Computed properties of KTiSe2 (C2/c)

This crystal was modelled from RbTiSe2 (C2/c) by replacing Rb by K.

How was it computed?
The geometry is from r2SCAN (VASP, 450 eV cutoff) under symmetry constraints. Single-point runs followed with the hybrid HSE06 (VASP). Values from PBEsol (VASP) and the machine-learned potential PET-OMat-S follow a separate relaxation.

Computing times, on virtual CPUs of a shared Intel Xeon server
Method | k-points | One run
r2SCAN (VASP) | 5×5×5 | not given
PBEsol (VASP) | 5×5×5 | not given
LAK (VASP) | 5×5×5 | not given
HSE06 (VASP) | 3×3×3 | not given
PET-OMat-S | n/a | under 1 s on 1 CPU
PBEsol+DMFT (w2dynamics) | 6×6×6 | 11 min on 8 CPUs
One run is the wall time to compute the 8-atom cell from scratch, at fixed geometry with those k-points, plus any analysis of its bands, orbitals and charges, which differs between methods. DMFT's k-points and times are for primitive cells, which can have fewer atoms, and one run covers its bands and all the iterations of its loop.

Bulk KTiSe2 was computed with parallel spins. At its relaxed geometry under PBEsol, the lower of two antiparallel starts ends within 15 meV per magnetic atom, so the true order is left open.

Where are the atoms?
The crystal is monoclinic (C2/c). Its primitive cell in POSCAR format:
KTiSe2
1.0
3.9299 -5.8034 -0.1278
3.9299 5.8034 -0.1278
-2.6719 0 5.5118
Ti Se K
2 4 2
Direct
0.4923 0.5077 0.25
0.5077 0.4923 0.75
0.8155 0.5907 0.1348
0.1845 0.4093 0.8652
0.4093 0.1845 0.3652
0.5907 0.8155 0.6348
0.8589 0.1411 0.25
0.1411 0.8589 0.75

K has 6 Se at 3.40 to 3.62 Å.

What does the calculation predict?
Band gap (eV): r2SCAN gives 0.87, HSE06 gives 1.85, PBEsol gives 0.20
Formation energy (eV/atom): r2SCAN gives −1.411, PBEsol gives −1.139, PET-OMat-S gives −1.186
Spin moment per atom (μB): r2SCAN gives 0.25, HSE06 gives 0.25, PBEsol gives 0.25
Volume per atom (Å³): r2SCAN gives 30.93, PBEsol gives 29.47, PET-OMat-S gives 32.44

In r2SCAN the valence edge is mainly Ti d; the conduction edge is mainly Ti d. r2SCAN-L in the program VASP has no result, as it failed a test of convergence. Dynamical mean-field theory (PBEsol+DMFT in w2dynamics; U = 3.7 eV and J = 0.57 eV on Ti d; a static U of 3 eV on Se p) describes the paramagnet at 600 K. Such results depend on U and J, and some true Mott insulators stay metals. The paramagnet is a bad metal, in which d electrons of Ti scatter too strongly to form quasiparticles, so it has no mass enhancement. It has unscreened d moments of up to 0.7 μB.

What is known of its stability?
At 0 K, PET-OMat-S finds a vibration that is very soft or unstable.